Computed properties of KGdIr2Se6 (P4/mmm)

This crystal was built from KGdRu2S6 (P4/mmm; itself made from SrRuO3 by substitution) by replacing Ru by Ir, then replacing S by Se.

How was it computed?
The DFT code relaxed the cell in PBE, with the DFT code's soft PAW datasets, plane waves to 420 eV, Gaussian smearing of 0.1 eV. That geometry also served for the hybrid HSE06. A copy was also relaxed with the machine-learned potential PET-OMat-S.

Computing times, on virtual CPUs of a shared Intel Xeon (Granite Rapids) server
Method | k-points | One run
PBE | 7×7×4 | 1.8 min on 6 CPUs
r2SCAN | 7×7×4 | 3.4 min on 2 CPUs
HSE06 | 4×4×2 | 3.1 min on 8 CPUs
PET-OMat-S | n/a | under 1 s on 1 CPU
One run is the wall time to compute the 10-atom cell from scratch, at fixed geometry with those k-points, plus any analysis of its bands, orbitals and charges, which differs between methods.

A machine-learned potential finds that this structure, once disturbed, distorts and gains at least 12 meV per atom. PBE: Without U the 4f levels lie too near the Fermi level. HSE06: An open 4f shell can settle in one of several states, which need not be the lowest. Bulk KGdIr2Se6 was computed with parallel spins. At its relaxed geometry under PBE, the lower of two antiparallel starts ends within 15 meV per magnetic atom, so the true order is left open.

Where are the atoms?
The crystal is tetragonal (P4/mmm). Its primitive cell in extended XYZ format, in Å:
10
Lattice="4.8088 0 0 0 4.8088 0 0 0 10.3371" pbc="T T T"
Se 0 0 0
Se 0 2.404 7.135
Se 2.404 0 7.135
Se 0 0 5.169
Se 0 2.404 3.202
Se 2.404 0 3.202
K 2.404 2.404 0
Ir 0 0 7.954
Ir 0 0 2.383
Gd 2.404 2.404 5.169

What does the calculation predict?
Property | Method and value
Formation energy (eV/atom) | PBE gives −0.519, PET-OMat-S gives −0.539
Spin moment per atom (μB) | PBE gives 0.68, HSE06 gives 0.76
Volume per atom (Å³) | PBE gives 23.90, PET-OMat-S gives 23.83
Bulk modulus (GPa) | PET-OMat-S gives 79

It has no band gap in PBE, and the states at the Fermi level are mainly Se p and Ir d.

What is known of its stability?
At 0 K, PET-OMat-S finds a vibration that is very soft or unstable.